Relaxed structures: YGe3

Superlattices of YGe3 and YSi3 were built with (001) interfaces. Each has n planes of Ge and then n of Si, and n was varied. Each stands free: its atoms and lattice relaxed, so the two kinds of layer share one in-plane lattice. The two pure crystals are given unstrained, in the same structure.

YGe3 (Cmcm), relaxed in N12 (VASP):
{"group": "Cmcm", "cell": {"a": 3.983, "b": 20.368, "c": 3.853}, "sites": [["Ge", "4c", 0, 0.1903, 0.25], ["Ge", "4c", 0, 0.3114, 0.25], ["Ge", "4c", 0, 0.4596, 0.75], ["Y", "4c", 0, 0.0806, 0.75]]}

YGe3 (Cmcm), relaxed in r2SCAN+SOC (our DFT code):
{"group": "Cmcm", "cell": {"a": 4.023, "b": 21.109, "c": 3.895}, "sites": [["Ge", "4c", 0, 0.1924, 0.25], ["Ge", "4c", 0, 0.3095, 0.25], ["Ge", "4c", 0, 0.4623, 0.75], ["Y", "4c", 0, 0.084, 0.75]]}

Y2Si3Ge3 (Amm2), 1 + 1 superlattice, relaxed in PBEsol (our DFT code):
{"group": "Amm2", "cell": {"a": 3.803, "b": 3.906, "c": 20.672}, "sites": [["Ge", "2a", 0, 0, 0.1912], ["Ge", "2a", 0, 0, 0.3105], ["Ge", "2a", 0, 0, 0.5366], ["Si", "2b", 0.5, 0, 0.4627], ["Si", "2b", 0.5, 0, 0.6919], ["Si", "2b", 0.5, 0, 0.8069], ["Y", "2a", 0, 0, 0.9167], ["Y", "2b", 0.5, 0, 0.0835]]}

Y2Si3Ge3 (Amm2), 1 + 1 superlattice, relaxed in N12 (VASP):
{"group": "Amm2", "cell": {"a": 3.751, "b": 3.856, "c": 20.33}, "sites": [["Ge", "2a", 0, 0, 0.191], ["Ge", "2a", 0, 0, 0.3108], ["Ge", "2a", 0, 0, 0.5374], ["Si", "2b", 0.5, 0, 0.4622], ["Si", "2b", 0.5, 0, 0.6917], ["Si", "2b", 0.5, 0, 0.8068], ["Y", "2a", 0, 0, 0.9176], ["Y", "2b", 0.5, 0, 0.0824]]}

Y2Si3Ge3 (Amm2), 1 + 1 superlattice, relaxed in r2SCAN+SOC (our DFT code):
{"group": "Amm2", "cell": {"a": 3.825, "b": 3.942, "c": 21.068}, "sites": [["Ge", "2a", 0, 0, 0.1925], ["Ge", "2a", 0, 0, 0.3093], ["Ge", "2a", 0, 0, 0.5353], ["Si", "2b", 0.5, 0, 0.4644], ["Si", "2b", 0.5, 0, 0.6929], ["Si", "2b", 0.5, 0, 0.8053], ["Y", "2a", 0, 0, 0.9152], ["Y", "2b", 0.5, 0, 0.085]]}

Y2Si3Ge3 (Amm2), 1 + 1 superlattice, relaxed in HSE06 (our DFT code):
{"group": "Amm2", "cell": {"a": 3.817, "b": 3.937, "c": 20.917}, "sites": [["Ge", "2a", 0, 0, 0.1922], ["Ge", "2a", 0, 0, 0.3098], ["Ge", "2a", 0, 0, 0.5358], ["Si", "2b", 0.5, 0, 0.4636], ["Si", "2b", 0.5, 0, 0.6925], ["Si", "2b", 0.5, 0, 0.8057], ["Y", "2a", 0, 0, 0.9158], ["Y", "2b", 0.5, 0, 0.0844]]}

Y2Si3Ge3 (C2/m), 2 + 2 superlattice, relaxed in PBEsol (our DFT code):
{"group": "C2/m", "cell": {"a": 20.655, "b": 3.893, "c": 7.638, "beta": 90.01}, "sites": [["Ge", "4i", 0.0389, 0.5, 0.3737], ["Ge", "4i", 0.1903, 0.5, 0.6362], ["Ge", "4i", 0.1908, 0, 0.3692], ["Si", "4i", 0.0348, 0.5, 0.8763], ["Si", "4i", 0.1914, 0.5, 0.1113], ["Si", "4i", 0.1937, 0, 0.8812], ["Y", "4i", 0.0834, 0, 0.6288], ["Y", "4i", 0.0838, 0, 0.1208]]}

Y2Si3Ge3 (C2/m), 2 + 2 superlattice, relaxed in N12 (VASP):
{"group": "C2/m", "cell": {"a": 20.305, "b": 3.848, "c": 7.551, "beta": 90.04}, "sites": [["Ge", "4i", 0.0404, 0.5, 0.3748], ["Ge", "4i", 0.1901, 0.5, 0.645], ["Ge", "4i", 0.1903, 0, 0.3671], ["Si", "4i", 0.0346, 0.5, 0.8756], ["Si", "4i", 0.1908, 0.5, 0.1094], ["Si", "4i", 0.194, 0, 0.8838], ["Y", "4i", 0.0822, 0, 0.6324], ["Y", "4i", 0.0825, 0, 0.118]]}

Y2Si3Ge3 (C2/m), 2 + 2 superlattice, relaxed in r2SCAN+SOC (our DFT code):
{"group": "C2/m", "cell": {"a": 21.056, "b": 3.924, "c": 7.686, "beta": 90.03}, "sites": [["Ge", "4i", 0.0371, 0.5, 0.8735], ["Ge", "4i", 0.1915, 0.5, 0.1352], ["Ge", "4i", 0.1924, 0, 0.8693], ["Si", "4i", 0.0334, 0.5, 0.3765], ["Si", "4i", 0.1926, 0.5, 0.611], ["Si", "4i", 0.1951, 0, 0.3815], ["Y", "4i", 0.085, 0, 0.1283], ["Y", "4i", 0.0854, 0, 0.6213]]}

Y2Si3Ge3 (C2/m), 2 + 2 superlattice, relaxed in HSE06 (our DFT code):
{"group": "C2/m", "cell": {"a": 20.903, "b": 3.923, "c": 7.669, "beta": 90.02}, "sites": [["Ge", "4i", 0.0379, 0.5, 0.3735], ["Ge", "4i", 0.191, 0.5, 0.6363], ["Ge", "4i", 0.1919, 0, 0.3692], ["Si", "4i", 0.034, 0.5, 0.8765], ["Si", "4i", 0.192, 0.5, 0.1101], ["Si", "4i", 0.1949, 0, 0.8817], ["Y", "4i", 0.0843, 0, 0.6289], ["Y", "4i", 0.0847, 0, 0.1207]]}

YSi3 (Cmcm), relaxed in r2SCAN (our DFT code):
{"group": "Cmcm", "cell": {"a": 3.858, "b": 21.011, "c": 3.759}, "sites": [["Si", "4c", 0, 0.1947, 0.25], ["Si", "4c", 0, 0.307, 0.25], ["Si", "4c", 0, 0.4668, 0.75], ["Y", "4c", 0, 0.0857, 0.75]]}

YSi3 (Cmcm), relaxed in PBEsol (our DFT code):
{"group": "Cmcm", "cell": {"a": 3.821, "b": 20.616, "c": 3.736}, "sites": [["Si", "4c", 0, 0.1933, 0.25], ["Si", "4c", 0, 0.308, 0.25], ["Si", "4c", 0, 0.4653, 0.75], ["Y", "4c", 0, 0.0843, 0.75]]}

YSi3 (Cmcm), relaxed in N12 (VASP):
{"group": "Cmcm", "cell": {"a": 3.735, "b": 20.332, "c": 3.666}, "sites": [["Si", "4c", 0, 0.1935, 0.25], ["Si", "4c", 0, 0.3078, 0.25], ["Si", "4c", 0, 0.4653, 0.75], ["Y", "4c", 0, 0.084, 0.75]]}

YSi3 (Cmcm), relaxed in r2SCAN+SOC (our DFT code):
{"group": "Cmcm", "cell": {"a": 3.86, "b": 21.006, "c": 3.759}, "sites": [["Si", "4c", 0, 0.1947, 0.75], ["Si", "4c", 0, 0.307, 0.75], ["Si", "4c", 0, 0.4667, 0.25], ["Y", "4c", 0, 0.0857, 0.25]]}

YSi3 (Cmcm), relaxed in HSE06 (our DFT code):
{"group": "Cmcm", "cell": {"a": 3.85, "b": 20.846, "c": 3.745}, "sites": [["Si", "4c", 0, 0.1944, 0.25], ["Si", "4c", 0, 0.3074, 0.25], ["Si", "4c", 0, 0.4661, 0.75], ["Y", "4c", 0, 0.0852, 0.75]]}
